Relaxed structures: RuNiCu

Hydrostatic pressure was applied to RuNiCu. The atoms and the lattice relaxed at each pressure.

RuNiCu (Imm2), relaxed in LDA (VASP):
{"group": "Imm2", "cell": {"a": 2.494, "b": 3.581, "c": 7.715}, "sites": [["Cu", "2a", 0, 0, 0.9968], ["Ni", "2a", 0, 0, 0.3336], ["Ru", "2a", 0, 0, 0.6696]]}

RuNiCu (Imm2), relaxed in SCAN (VASP):
{"group": "Imm2", "cell": {"a": 2.495, "b": 3.626, "c": 7.749}, "sites": [["Cu", "2a", 0, 0, 0.9973], ["Ni", "2a", 0, 0, 0.3332], ["Ru", "2a", 0, 0, 0.6696]]}

RuNiCu (Imm2), relaxed in rev-vdW-DF2 (CP2K):
{"group": "Imm2", "cell": {"a": 2.557, "b": 3.647, "c": 7.857}, "sites": [["Cu", "2a", 0, 0, 0.997], ["Ni", "2a", 0, 0, 0.3329], ["Ru", "2a", 0, 0, 0.6701]]}

RuNiCu (Imm2), at 2.5 GPa, relaxed in r2SCAN (VASP):
{"group": "Imm2", "cell": {"a": 2.521, "b": 3.622, "c": 7.773}, "sites": [["Cu", "2a", 0, 0, 0.997], ["Ni", "2a", 0, 0, 0.3335], ["Ru", "2a", 0, 0, 0.6695]]}

RuNiCu (Imm2), at 2.5 GPa, relaxed in PBEsol (GPAW):
{"group": "Imm2", "cell": {"a": 2.516, "b": 3.601, "c": 7.752}, "sites": [["Cu", "2a", 0, 0, 0.9971], ["Ni", "2a", 0, 0, 0.3333], ["Ru", "2a", 0, 0, 0.6696]]}

RuNiCu (Imm2), at 2.5 GPa, relaxed in LDA (VASP):
{"group": "Imm2", "cell": {"a": 2.487, "b": 3.568, "c": 7.691}, "sites": [["Cu", "2a", 0, 0, 0.9967], ["Ni", "2a", 0, 0, 0.3338], ["Ru", "2a", 0, 0, 0.6695]]}

RuNiCu (Imm2), at 2.5 GPa, relaxed in SCAN (VASP):
{"group": "Imm2", "cell": {"a": 2.491, "b": 3.609, "c": 7.721}, "sites": [["Cu", "2a", 0, 0, 0.9972], ["Ni", "2a", 0, 0, 0.3331], ["Ru", "2a", 0, 0, 0.6697]]}

RuNiCu (Imm2), at 2.5 GPa, relaxed in rev-vdW-DF2 (CP2K):
{"group": "Imm2", "cell": {"a": 2.55, "b": 3.631, "c": 7.827}, "sites": [["Cu", "2a", 0, 0, 0.9969], ["Ni", "2a", 0, 0, 0.3331], ["Ru", "2a", 0, 0, 0.67]]}

RuNiCu (Imm2), at 5 GPa, relaxed in r2SCAN (VASP):
{"group": "Imm2", "cell": {"a": 2.514, "b": 3.607, "c": 7.748}, "sites": [["Cu", "2a", 0, 0, 0.9968], ["Ni", "2a", 0, 0, 0.3338], ["Ru", "2a", 0, 0, 0.6694]]}

RuNiCu (Imm2), at 5 GPa, relaxed in PBEsol (GPAW):
{"group": "Imm2", "cell": {"a": 2.509, "b": 3.587, "c": 7.727}, "sites": [["Cu", "2a", 0, 0, 0.997], ["Ni", "2a", 0, 0, 0.3335], ["Ru", "2a", 0, 0, 0.6695]]}

RuNiCu (Imm2), at 5 GPa, relaxed in LDA (VASP):
{"group": "Imm2", "cell": {"a": 2.481, "b": 3.555, "c": 7.669}, "sites": [["Cu", "2a", 0, 0, 0.9966], ["Ni", "2a", 0, 0, 0.334], ["Ru", "2a", 0, 0, 0.6694]]}

RuNiCu (Imm2), at 5 GPa, relaxed in SCAN (VASP):
{"group": "Imm2", "cell": {"a": 2.484, "b": 3.599, "c": 7.69}, "sites": [["Cu", "2a", 0, 0, 0.9973], ["Ni", "2a", 0, 0, 0.3331], ["Ru", "2a", 0, 0, 0.6696]]}

RuNiCu (Imm2), at 5 GPa, relaxed in rev-vdW-DF2 (CP2K):
{"group": "Imm2", "cell": {"a": 2.543, "b": 3.615, "c": 7.801}, "sites": [["Cu", "2a", 0, 0, 0.9967], ["Ni", "2a", 0, 0, 0.3335], ["Ru", "2a", 0, 0, 0.6698]]}

RuNiCu (Imm2), at 7.5 GPa, relaxed in r2SCAN (VASP):
{"group": "Imm2", "cell": {"a": 2.508, "b": 3.593, "c": 7.725}, "sites": [["Cu", "2a", 0, 0, 0.9967], ["Ni", "2a", 0, 0, 0.334], ["Ru", "2a", 0, 0, 0.6693]]}

RuNiCu (Imm2), at 7.5 GPa, relaxed in PBEsol (GPAW):
{"group": "Imm2", "cell": {"a": 2.503, "b": 3.573, "c": 7.704}, "sites": [["Cu", "2a", 0, 0, 0.9969], ["Ni", "2a", 0, 0, 0.3338], ["Ru", "2a", 0, 0, 0.6694]]}

RuNiCu (Imm2), at 7.5 GPa, relaxed in LDA (VASP):
{"group": "Imm2", "cell": {"a": 2.475, "b": 3.543, "c": 7.647}, "sites": [["Cu", "2a", 0, 0, 0.9964], ["Ni", "2a", 0, 0, 0.3342], ["Ru", "2a", 0, 0, 0.6693]]}

RuNiCu (Imm2), at 7.5 GPa, relaxed in SCAN (VASP):
{"group": "Imm2", "cell": {"a": 2.477, "b": 3.587, "c": 7.664}, "sites": [["Cu", "2a", 0, 0, 0.9973], ["Ni", "2a", 0, 0, 0.3332], ["Ru", "2a", 0, 0, 0.6695]]}

RuNiCu (Imm2), at 7.5 GPa, relaxed in rev-vdW-DF2 (CP2K):
{"group": "Imm2", "cell": {"a": 2.536, "b": 3.6, "c": 7.775}, "sites": [["Cu", "2a", 0, 0, 0.9966], ["Ni", "2a", 0, 0, 0.3337], ["Ru", "2a", 0, 0, 0.6697]]}

RuNiCu (Imm2), at 10 GPa, relaxed in r2SCAN (VASP):
{"group": "Imm2", "cell": {"a": 2.502, "b": 3.579, "c": 7.703}, "sites": [["Cu", "2a", 0, 0, 0.9966], ["Ni", "2a", 0, 0, 0.3342], ["Ru", "2a", 0, 0, 0.6692]]}

RuNiCu (Imm2), at 10 GPa, relaxed in PBEsol (GPAW):
{"group": "Imm2", "cell": {"a": 2.496, "b": 3.56, "c": 7.682}, "sites": [["Cu", "2a", 0, 0, 0.9968], ["Ni", "2a", 0, 0, 0.3339], ["Ru", "2a", 0, 0, 0.6693]]}

RuNiCu (Imm2), at 10 GPa, relaxed in LDA (VASP):
{"group": "Imm2", "cell": {"a": 2.469, "b": 3.531, "c": 7.627}, "sites": [["Cu", "2a", 0, 0, 0.9964], ["Ni", "2a", 0, 0, 0.3344], ["Ru", "2a", 0, 0, 0.6692]]}

RuNiCu (Imm2), at 10 GPa, relaxed in SCAN (VASP):
{"group": "Imm2", "cell": {"a": 2.472, "b": 3.573, "c": 7.645}, "sites": [["Cu", "2a", 0, 0, 0.9972], ["Ni", "2a", 0, 0, 0.3334], ["Ru", "2a", 0, 0, 0.6694]]}

RuNiCu (Imm2), at 10 GPa, relaxed in rev-vdW-DF2 (CP2K):
{"group": "Imm2", "cell": {"a": 2.529, "b": 3.586, "c": 7.752}, "sites": [["Cu", "2a", 0, 0, 0.9965], ["Ni", "2a", 0, 0, 0.3339], ["Ru", "2a", 0, 0, 0.6696]]}
